Relaxed structures: MnPS3

In MnPS3, one Mn atom in 6 was replaced by Zn or Ge. All runs used one cell of 30 atoms, in which the atoms and the lattice relaxed.

Zn substituting for Mn in MnPS3 (C2/m), 1 in 6, spin-polarized, relaxed in rev-vdW-DF2 (VASP):
{"group": "C2", "cell": {"a": 12.968, "b": 10.386, "c": 10.229, "beta": 119.81}, "sites": [["Mn", "2b", 0, 0.0085, 0.5], ["Mn", "4c", 0.1659, 0.1656, 0.8333], ["Mn", "4c", 0.1705, 0.4973, 0.8413], ["P", "4c", 0.077, 0.3363, 0.4814], ["P", "4c", 0.0886, 0.8315, 0.8498], ["P", "4c", 0.2417, 0.8322, 0.8108], ["S", "4c", 0.0002, 0.6655, 0.2485], ["S", "4c", 0.0007, 0.9979, 0.2487], ["S", "4c", 0.0012, 0.3337, 0.2517], ["S", "4c", 0.165, 0.8307, 0.0798], ["S", "4c", 0.1655, 0.8348, 0.5819], ["S", "4c", 0.1665, 0.1683, 0.0856], ["S", "4c", 0.1677, 0.1712, 0.5834], ["S", "4c", 0.168, 0.5, 0.5845], ["S", "4c", 0.1681, 0.498, 0.0885], ["Zn", "2b", 0, 0.6655, 0.5]]}
